Relaxed structures: Pd2RuNiGe2

In Pd2RuNiGe2, every Ni atom was replaced by Co or Ir. Each began in the structure of Pd2RuNiGe2, and the atoms and the lattice relaxed within its symmetry.

Pd2RuIrGe2 (P-6m2), held on the lattice of Pd2RuNiGe2, relaxed in PBEsol (Quantum ESPRESSO):
{"group": "P-6m2", "cell": {"a": 4.171, "c": 5.431}, "sites": [["Ge", "1c", "1/3", "2/3", 0], ["Ge", "1f", "2/3", "1/3", 0.5], ["Ir", "1e", "2/3", "1/3", 0], ["Pd", "2g", 0, 0, 0.2523], ["Ru", "1d", "1/3", "2/3", 0.5]]}
